Relaxed structures: In4Se3S

In In4Se3S, every In atom was replaced by Al or Ga. Each began in the structure of In4Se3S, and the atoms and the lattice relaxed within its symmetry.

In4Se3S (R3m), relaxed in PBEsol+D3 (SIESTA):
{"group": "R3m", "cell": {"a": 3.989, "c": 48.827}, "sites": [["In", "3a", 0, 0, 0.0006], ["In", "3a", 0, 0, 0.0572], ["In", "3a", 0, 0, 0.498], ["In", "3a", 0, 0, 0.5547], ["S", "3a", 0, 0, 0.8082], ["Se", "3a", 0, 0, 0.307], ["Se", "3a", 0, 0, 0.4172], ["Se", "3a", 0, 0, 0.9148]]}

Al4Se3S (R3m), relaxed in PBEsol+D3 (SIESTA):
{"group": "R3m", "cell": {"a": 3.687, "c": 48.367}, "sites": [["Al", "3a", 0, 0, 0.0024], ["Al", "3a", 0, 0, 0.0556], ["Al", "3a", 0, 0, 0.4995], ["Al", "3a", 0, 0, 0.5527], ["S", "3a", 0, 0, 0.8118], ["Se", "3a", 0, 0, 0.3108], ["Se", "3a", 0, 0, 0.4138], ["Se", "3a", 0, 0, 0.911]]}

Ga4Se3S (R3m), relaxed in PBE+D3(BJ) (VASP):
{"group": "R3m", "cell": {"a": 3.728, "c": 47.183}, "sites": [["Ga", "3a", 0, 0, 0.0029], ["Ga", "3a", 0, 0, 0.0547], ["Ga", "3a", 0, 0, 0.5005], ["Ga", "3a", 0, 0, 0.5523], ["S", "3a", 0, 0, 0.8121], ["Se", "3a", 0, 0, 0.3108], ["Se", "3a", 0, 0, 0.4133], ["Se", "3a", 0, 0, 0.911]]}

Ga4Se3S (R3m), relaxed in PBEsol+D3 (SIESTA):
{"group": "R3m", "cell": {"a": 3.727, "c": 46.838}, "sites": [["Ga", "3a", 0, 0, 0.4478], ["Ga", "3a", 0, 0, 0.4997], ["Ga", "3a", 0, 0, 0.9452], ["Ga", "3a", 0, 0, 0.9969], ["S", "3a", 0, 0, 0.1883], ["Se", "3a", 0, 0, 0.0888], ["Se", "3a", 0, 0, 0.5862], ["Se", "3a", 0, 0, 0.6893]]}
